Relaxed structures: Ga2PSb

Superlattices of Ga2PSb and Ga2AsSb were built with (001) interfaces. Each has n planes of P and then n of As, and n was varied. Indices refer to the conventional cell of the ordered crystal (C2/m). On the hexagonal axes of the simpler crystal in which P and Sb aren't told apart, (001) is of the type {0001}. Each stands free: its atoms and lattice relaxed, so the two kinds of layer share one in-plane lattice. The two pure crystals are given unstrained, in the same structure.

Ga2PSb (C2/m), relaxed in PBEsol (VASP):
{"group": "C2/m", "cell": {"a": 6.357, "b": 3.665, "c": 7.096, "beta": 107.53}, "sites": [["Ga", "4i", 0.2347, 0, 0.2028], ["P", "2b", 0, 0.5, 0], ["Sb", "2c", 0, 0, 0.5]]}

Ga2AsSb (R-3m), relaxed in PBEsol (VASP):
{"group": "R-3m", "cell": {"a": 3.8, "c": 20.016}, "sites": [["As", "3b", 0, 0, 0.5], ["Ga", "6c", 0, 0, 0.2397], ["Sb", "3a", 0, 0, 0]]}
